Trigonal ScBN2 from first principles

ScBN2 was derived from ScAlN2 (P-3m1; itself made from ScN by substitution) by replacing Al by B.

How was it computed?
We optimised the atoms and lattice with plane-wave PBEsol in Quantum ESPRESSO, keeping the symmetry. For comparison we relaxed it with the machine-learned potential PET-OMat-S.

Computing times, on virtual CPUs of a shared server
Method | k-points | One run
PBEsol (Quantum ESPRESSO) | 13×13×2 | 67 s on 6 CPUs
r2SCAN (VASP) | 13×13×2 | not given
PET-OMat-S | n/a | under 1 s on 1 CPU
One run is the wall time to compute the 12-atom cell from scratch, at fixed geometry with those k-points, plus any analysis of its bands, orbitals and charges, which differs between methods.

A machine-learned potential finds that this structure, once disturbed, distorts and gains at least 954 meV per atom. The density of states is a broadened average over interpolated bands, and can be 20% or more from the value at the Fermi level itself.

Where are the atoms?
The crystal is trigonal (P-3m1). Its primitive cell in extended XYZ format, in Å:
12
Lattice="2.4473 0 -1.4129 -2.4473 0 -1.4129 0 14.2426 0" pbc="T T T"
N -0.816 1.383 -1.413
N 0.816 12.86 -1.413
N 0 10.024 0
N -0.816 8.031 -1.413
N 0.816 6.211 -1.413
N 0 4.219 0
B 0.816 9.336 -1.413
B 0 7.121 0
B -0.816 4.907 -1.413
Sc 0.816 2.664 -1.413
Sc 0 0 0
Sc -0.816 11.579 -1.413

What does the calculation predict?
Method | Formation energy (eV/atom) | Volume per atom (Å³) | Density of states within 0.4 eV of E_F (states/eV per atom)
PBEsol | −0.438 | 8.21 | 0.28
PET-OMat-S | −0.284 | 8.55 | n/a

It has no band gap in PBEsol, and the states at the Fermi level are mainly N p and Sc d.

What is known of its stability?
At 0 K, PET-OMat-S finds it unstable, with imaginary vibration at the zone centre (down to 667i cm⁻¹).